ErSBr (Pmmn)

ErSBr was built from ErSeI (Pmmn) by replacing I by Br, then replacing Se by S.

How was it computed?
The geometry is from rVV10 (our DFT code, 420 eV cutoff) under symmetry constraints. Single-point runs followed with the hybrid HSE06+D3(BJ) (VASP).

Computing times, on virtual CPUs of a shared AMD EPYC server
Method | k-points | One run
rVV10 (our DFT code) | 8×6×5 | 91 s on 2 CPUs
r2SCAN+D3(BJ) (our DFT code) | 8×6×5 | 2 min on 2 CPUs
TASK (VASP) | 8×6×5 | not given
PBE0-1/3 (our DFT code) | 5×4×3 | 7.6 min on 2 CPUs
HSE06+D3(BJ) (VASP) | 5×4×3 | not given
One run is the wall time to compute the 6-atom cell from scratch, at fixed geometry with those k-points, plus any analysis of its bands, orbitals and charges, which differs between methods.

The formation energy's elemental references include the Br2 molecule and the S8 molecule. rVV10: Without U the 4f levels lie too near the Fermi level. HSE06+D3(BJ): An open 4f shell can settle in one of several states. Bulk ErSBr was computed with parallel spins. At its relaxed geometry under rVV10, the lower of two antiparallel starts ends within 15 meV per magnetic atom, so the true order is left open. The geometry comes from the rVV10 functional, which tends to make lattice constants too large, by up to about 3%.

Where are the atoms?
The crystal is orthorhombic (Pmmn). Its primitive cell in POSCAR format:
ErSBr
1.0
-4.0932 0 0
0 -5.3746 0
0 0 7.8475
S Br Er
2 2 2
Direct
0 0.5 0.0902
0.5 0 0.9098
0 0.5 0.6099
0.5 0 0.3901
0 0 0.1439
0.5 0.5 0.8561

What is known of its stability?
At 0 K, rVV10 finds it unstable against strain.

What does the calculation predict?
Method | Band gap (eV) | Formation energy (eV/atom) | Spin moment per atom (μB) | Volume per atom (Å³)
rVV10 | 0.28 | −2.177 | 1.00 | 28.77
HSE06+D3(BJ) | 3.40 | n/a | 1.00 | n/a

The rVV10 gap is so narrow that the bands may be crossed or inverted. In VASP, rVV10 gives a band gap of 0.00 eV. PBE0-1/3 typically makes a semiconductor's gap 1.1 eV too wide. The hybrid PBE0-1/3 in our DFT code disagrees on the band gap, giving 5.03 eV. All-electron LDA in the program FLEUR has no result, as it didn't converge within the allowed steps.